Relaxed structures: Ga2Al2N3Sb

One point defect at a time was put into Ga2Al2N3Sb: Ga vacancy (next to 1 N); Sb-on-Ga antisite (next to 1 N). The perfect cell has 32 atoms. Its lattice was held, and the atoms relaxed.

Ga2Al2N3Sb (Pm), relaxed in PBEsol (VASP):
{"group": "Pm", "cell": {"a": 4.57, "b": 3.173, "c": 8.082, "beta": 92.21}, "sites": [["Al", "1a", 0.0592, 0, 0.4184], ["Al", "1b", 0.5194, 0.5, 0.2495], ["Ga", "1a", 0.0117, 0, 0.0627], ["Ga", "1b", 0.3325, 0.5, 0.8163], ["N", "1a", 0.7527, 0, 0.2469], ["N", "1b", 0.2573, 0.5, 0.4186], ["N", "1b", 0.2608, 0.5, 0.0549], ["Sb", "1a", 0.8065, 0, 0.7328]]}

A neutral Ga vacancy (next to 1 N) in Ga2Al2N3Sb (Pm), 32-atom cell, relaxed in r2SCAN (VASP):
31
Lattice="-4.5246 6.3813 -0.0698 -4.5246 -6.3813 -0.0698 -4.445 0 8.1649" pbc="T T T"
Ga -7.464 -1.581 1.324
Ga -2.939 -1.61 1.394
Ga -2.946 1.595 1.383
Sb -9.848 0.021 2.026
Sb -5.323 -3.212 2.096
Sb -5.391 0.066 2.091
Sb -5.391 3.124 2.091
N -7.883 -4.786 4.637
Al -8.769 -3.185 4.688
N -7.883 -1.593 4.729
Al -8.757 0.004 4.69
N -7.879 1.595 4.743
Al -8.757 3.186 4.69
N -7.883 4.783 4.729
Al -4.245 -0.006 4.758
Al -11.172 -1.608 6.029
N -10.133 -0.004 6.037
Al -11.195 1.595 6
N -10.116 -3.191 6.072
N -5.609 -3.186 6.107
Al -6.647 -1.583 6.098
N -5.591 0 6.141
Al -6.637 1.595 6.103
N -7.769 -4.786 7.577
Ga -8.843 -3.251 7.587
Ga -8.949 0 7.569
Ga -8.949 3.191 7.569
N -7.793 -1.578 7.664
Ga -4.318 0.061 7.657
N -7.804 1.595 7.658
N -7.793 4.769 7.664

A neutral Ga vacancy (next to 1 N) in Ga2Al2N3Sb (Pm), 32-atom cell, relaxed in PBEsol (VASP):
31
Lattice="-4.5686 6.3465 -0.099 -4.5686 -6.3465 -0.099 -4.4326 0 7.9817" pbc="T T T"
Ga -7.58 -1.617 1.312
Ga -3.011 -1.556 1.411
Ga -3.042 1.587 1.47
Sb -9.949 0.038 1.928
Sb -5.38 -3.211 2.027
Sb -5.535 0.064 2.038
Sb -5.535 3.11 2.038
N -7.885 -4.76 4.403
Al -8.809 -3.165 4.498
N -7.879 -1.591 4.536
Al -8.774 0.002 4.513
Al -8.774 3.171 4.513
N -7.879 4.764 4.536
Al -4.241 -0.008 4.597
N -7.872 1.587 4.589
Al -11.22 -1.599 5.832
N -10.166 -0.004 5.843
Al -11.236 1.587 5.769
N -10.166 3.178 5.843
N -10.149 -3.172 5.888
Al -6.652 -1.575 5.931
N -5.581 -0.001 5.987
Al -6.641 1.587 5.97
N -7.8 -4.76 7.349
Ga -8.871 -3.224 7.393
Ga -8.989 0.007 7.383
Ga -8.989 3.166 7.383
N -7.823 -1.559 7.48
Ga -4.303 0.051 7.492
N -7.833 1.587 7.519
N -7.823 4.732 7.48

A neutral Sb-on-Ga antisite (next to 1 N) in Ga2Al2N3Sb (Pm), 32-atom cell, relaxed in r2SCAN (VASP):
32
Lattice="-4.5246 6.3813 -0.0698 -4.5246 -6.3813 -0.0698 -4.445 0 8.1649" pbc="T T T"
Ga -7.472 -1.433 1.311
Ga -2.925 1.595 1.323
Ga -2.947 -1.758 1.381
Sb -7.517 1.595 1.679
Sb -10.024 -0.087 2.029
Sb -5.499 -3.104 2.099
Sb -5.067 -0.057 2.084
Sb -5.067 3.248 2.084
N -7.898 1.595 4.615
Al -8.75 -3.189 4.706
N -7.892 -1.584 4.707
Al -8.795 -0.008 4.657
Al -8.795 3.199 4.657
N -7.892 4.775 4.707
N -7.886 -4.786 4.792
Al -4.226 -0.002 4.776
Al -11.187 -1.588 6.005
Al -6.665 1.595 6.021
Al -6.663 -1.603 6.075
N -10.127 0.004 6.052
N -5.622 0 6.1
Al -11.183 1.595 6.083
N -10.127 3.186 6.052
N -5.622 3.191 6.1
Ga -8.889 -0.024 7.546
Ga -8.889 3.215 7.546
Ga -8.972 -3.202 7.585
N -7.787 -1.639 7.626
N -7.783 1.595 7.574
N -7.787 4.829 7.626
N -7.808 -4.786 7.738
Ga -4.447 0.012 7.655

A neutral Sb-on-Ga antisite (next to 1 N) in Ga2Al2N3Sb (Pm), 32-atom cell, relaxed in PBEsol (VASP):
32
Lattice="-4.5686 6.3465 -0.099 -4.5686 -6.3465 -0.099 -4.4326 0 7.9817" pbc="T T T"
Ga -7.585 -1.423 1.291
Ga -3 1.587 1.309
Ga -3.016 -1.75 1.39
Sb -7.627 1.587 1.708
Sb -10.162 -0.075 1.948
Sb -5.593 -3.098 2.047
Sb -5.175 -0.058 2.026
Sb -5.175 3.231 2.026
N -7.899 1.587 4.404
Al -8.764 -3.172 4.535
N -7.884 -1.571 4.518
Al -8.829 -0.014 4.478
Al -8.829 3.188 4.478
N -7.884 4.744 4.518
N -7.873 -4.76 4.598
Al -4.196 -0.001 4.634
N -10.176 -3.175 5.844
Al -11.234 -1.583 5.81
Al -6.666 1.587 5.84
Al -6.666 -1.59 5.909
N -10.164 0.003 5.863
N -5.608 0.002 5.943
Al -11.238 1.587 5.894
N -10.164 3.17 5.863
Ga -8.927 -0.029 7.348
Ga -8.927 3.202 7.348
Ga -8.998 -3.197 7.398
N -7.819 -1.63 7.441
N -7.822 1.587 7.367
N -7.819 4.804 7.441
Ga -4.43 0.023 7.497
N -7.834 -4.76 7.553
